Relaxed structures: SrCaAg2

Films of SrCaAg2 with (110) faces were cut to different thicknesses. Each has the bulk's composition, and bare surfaces. The in-plane lattice was held at the bulk's, and all atoms relaxed.

SrCaAg2 (P4/mmm), relaxed in r2SCAN+D3(BJ)-ATM:
{"group": "P4/mmm", "cell": {"a": 3.779, "c": 7.47}, "sites": [["Ag", "2h", 0.5, 0.5, 0.2787], ["Ca", "1b", 0, 0, 0.5], ["Sr", "1a", 0, 0, 0]]}

The (110) surface of SrCaAg2 (P4/mmm), 5.3 Å film, relaxed in r2SCAN:
8
Lattice="7.5219 0 0 0 5.3823 0 0 0 15.6545" pbc="T T F"
Ca 3.761 2.691 6.305
Sr 0 2.691 6.353
Ag 2.134 0 6.894
Ag 5.388 0 6.894
Ag 2.134 2.691 8.76
Ag 5.388 2.691 8.76
Sr 0 0 9.302
Ca 3.761 0 9.349

The (110) surface of SrCaAg2 (P4/mmm), 5.3 Å film, relaxed in PBEsol:
8
Lattice="7.4199 0 0 0 5.3073 0 0 0 15.6545" pbc="T T F"
Ca 3.71 2.654 6.262
Sr 0 2.654 6.378
Ag 2.143 0 6.936
Ag 5.277 0 6.936
Ag 2.143 2.654 8.719
Ag 5.277 2.654 8.719
Sr 0 0 9.277
Ca 3.71 0 9.392

The (110) surface of SrCaAg2 (P4/mmm), 5.3 Å film, relaxed in r2SCAN+D3(BJ)-ATM:
8
Lattice="7.4697 0 0 0 5.3444 0 0 0 15.6545" pbc="T T F"
Ca 3.735 2.672 6.25
Sr 0 2.672 6.341
Ag 2.143 0 6.919
Ag 5.327 0 6.919
Ag 2.143 2.672 8.735
Ag 5.327 2.672 8.735
Sr 0 0 9.313
Ca 3.735 0 9.405

The (110) surface of SrCaAg2 (P4/mmm), 8.0 Å film, relaxed in r2SCAN:
12
Lattice="7.5219 0 0 0 5.3823 0 0 0 18.3089" pbc="T T F"
Sr 0 2.691 6.327
Ag 2.14 0 6.629
Ag 5.382 0 6.629
Ca 3.761 2.691 6.638
Sr 0 0 9.154
Ca 3.761 0 9.154
Ag 1.93 2.691 9.154
Ag 5.591 2.691 9.154
Ag 2.14 0 11.68
Ag 5.382 0 11.68
Ca 3.761 2.691 11.671
Sr 0 2.691 11.982

The (110) surface of SrCaAg2 (P4/mmm), 8.0 Å film, relaxed in PBEsol:
12
Lattice="7.4199 0 0 0 5.3073 0 0 0 18.3089" pbc="T T F"
Sr 0 2.654 6.37
Ca 3.71 2.654 6.64
Ag 2.106 0 6.665
Ag 5.314 0 6.665
Sr 0 0 9.154
Ca 3.71 0 9.154
Ag 1.92 2.654 9.154
Ag 5.5 2.654 9.154
Ag 2.106 0 11.644
Ag 5.314 0 11.644
Ca 3.71 2.654 11.669
Sr 0 2.654 11.939

The (110) surface of SrCaAg2 (P4/mmm), 8.0 Å film, relaxed in r2SCAN+D3(BJ)-ATM:
12
Lattice="7.4697 0 0 0 5.3444 0 0 0 18.3089" pbc="T T F"
Sr 0 2.672 6.327
Ag 2.114 0 6.642
Ag 5.356 0 6.642
Ca 3.735 2.672 6.632
Sr 0 0 9.154
Ca 3.735 0 9.154
Ag 1.923 2.672 9.154
Ag 5.547 2.672 9.154
Ag 2.114 0 11.667
Ag 5.356 0 11.667
Ca 3.735 2.672 11.677
Sr 0 2.672 11.982

The (110) surface of SrCaAg2 (P4/mmm), 10.6 Å film, relaxed in r2SCAN:
16
Lattice="7.5219 0 0 0 5.3823 0 0 0 20.9634" pbc="T T F"
Sr 0 2.691 6.275
Ca 3.761 2.691 6.4
Ag 2.183 0 6.758
Ag 5.339 0 6.758
Ag 2.047 2.691 8.88
Ag 5.475 2.691 8.88
Sr 0 0 9.166
Ca 3.761 0 9.308
Ca 3.761 2.691 11.655
Sr 0 2.691 11.797
Ag 2.047 0 12.083
Ag 5.475 0 12.083
Ag 2.183 2.691 14.206
Ag 5.339 2.691 14.206
Ca 3.761 0 14.563
Sr 0 0 14.689

The (110) surface of SrCaAg2 (P4/mmm), 10.6 Å film, relaxed in PBEsol:
16
Lattice="7.4199 0 0 0 5.3073 0 0 0 20.9634" pbc="T T F"
Sr 0 2.654 6.326
Ca 3.71 2.654 6.39
Ag 2.153 0 6.821
Ag 5.267 0 6.821
Ag 2.037 2.654 8.86
Ag 5.383 2.654 8.86
Sr 0 0 9.192
Ca 3.71 0 9.333
Ca 3.71 2.654 11.63
Sr 0 2.654 11.771
Ag 2.037 0 12.104
Ag 5.383 0 12.104
Ag 2.153 2.654 14.142
Ag 5.267 2.654 14.142
Sr 0 0 14.637
Ca 3.71 0 14.573

The (110) surface of SrCaAg2 (P4/mmm), 10.6 Å film, relaxed in r2SCAN+D3(BJ)-ATM:
16
Lattice="7.4697 0 0 0 5.3444 0 0 0 20.9634" pbc="T T F"
Sr 0 2.672 6.28
Ca 3.735 2.672 6.395
Ag 2.16 0 6.778
Ag 5.31 0 6.778
Ag 2.036 2.672 8.883
Ag 5.434 2.672 8.883
Sr 0 0 9.181
Ca 3.735 0 9.318
Ca 3.735 2.672 11.645
Sr 0 2.672 11.782
Ag 2.036 0 12.08
Ag 5.434 0 12.08
Ag 2.16 2.672 14.186
Ag 5.31 2.672 14.186
Ca 3.735 0 14.568
Sr 0 0 14.683
